Monoclinic As4N3F3 from first principles

As4N3F3 was modelled from Bi4N3Cl3 (C2; itself made from Au2O3 by substitution) by replacing Cl by F, then replacing Bi by As.

Method
We optimised the atoms and lattice with plane-wave PBEsol in GPAW, keeping the symmetry. We then ran r2SCAN (VASP) on the result. For comparison we relaxed it with the machine-learned potential SevenNet-0.

Computing times, on virtual CPUs of a shared server
Method | k-points | One run
PBEsol (GPAW) | 11×11×5 | 6.7 min on 8 CPUs
r2SCAN (VASP) | 11×11×5 | not given
SevenNet-0 | n/a | under 1 s on 1 CPU
One run is the wall time to compute the 10-atom cell from scratch, at fixed geometry with those k-points, plus any analysis of its bands, orbitals and charges, which differs between methods.

An atom moved by 0.8 Å as the cell relaxed, so its bonds may not be those that it was built with. The cell's proportions changed by 29% as it relaxed. A machine-learned potential finds that this structure, once disturbed, distorts and gains at least 228 meV per atom.

Structure
data_As4N3F3
_symmetry_space_group_name_H-M 'C2/m'
_symmetry_Int_Tables_number 12
_cell_length_a 12.431
_cell_length_b 3.174
_cell_length_c 8.557
_cell_angle_alpha 90
_cell_angle_beta 130.36
_cell_angle_gamma 90
loop_
_atom_site_label
_atom_site_fract_x
_atom_site_fract_y
_atom_site_fract_z
N1 0 0 0
N2 0.3002 0 0.6523
F1 0 0 0.5
F2 0.2909 0 0.1984
As1 0.6477 0 0.0814
As2 0.104 0 0.3671

Stability
At 0 K, SevenNet-0 finds it unstable, with imaginary vibration at the zone centre (down to 324i cm⁻¹).

Properties
Property | PBEsol | SevenNet-0 | r2SCAN
Band gap (eV) | 0.35 | n/a | 0.56
Formation energy (eV/atom) | −0.368 | −0.345 | n/a
Volume per atom (Å³) | 12.86 | 13.56 | n/a

In PBEsol the gap is indirect; the valence edge is mainly N p and As s; the conduction edge is mainly As p. In VASP, PBEsol gives a formation energy of −0.409 eV/atom.